Relaxed structures: MgZn4S5

In MgZn4S5, every Zn atom was replaced by Cu, Cd or Hg. Each began in the structure of MgZn4S5, and the atoms and the lattice relaxed within its symmetry.

MgZn4S5 (I-4), relaxed in r2SCAN (VASP):
{"group": "I-4", "cell": {"a": 8.602, "c": 5.448}, "sites": [["Mg", "2a", 0, 0, 0], ["S", "2d", 0, 0.5, 0.75], ["S", "8g", 0.1039, 0.2053, 0.2593], ["Zn", "8g", 0.0991, 0.6977, 0.4991]]}

MgCu4S5 (I-4), relaxed in PBEsol (VASP):
{"group": "I-4", "cell": {"a": 8.306, "c": 5.198}, "sites": [["Cu", "8g", 0.0983, 0.6962, 0.5057], ["Mg", "2a", 0, 0, 0], ["S", "2d", 0, 0.5, 0.75], ["S", "8g", 0.1084, 0.2148, 0.2713]]}

MgHg4S5 (I-4), relaxed in PBEsol (VASP):
{"group": "I-4", "cell": {"a": 9.229, "c": 5.837}, "sites": [["Hg", "8g", 0.1005, 0.7023, 0.4995], ["Mg", "2a", 0, 0, 0], ["S", "2d", 0, 0.5, 0.75], ["S", "8g", 0.0963, 0.1949, 0.2412]]}
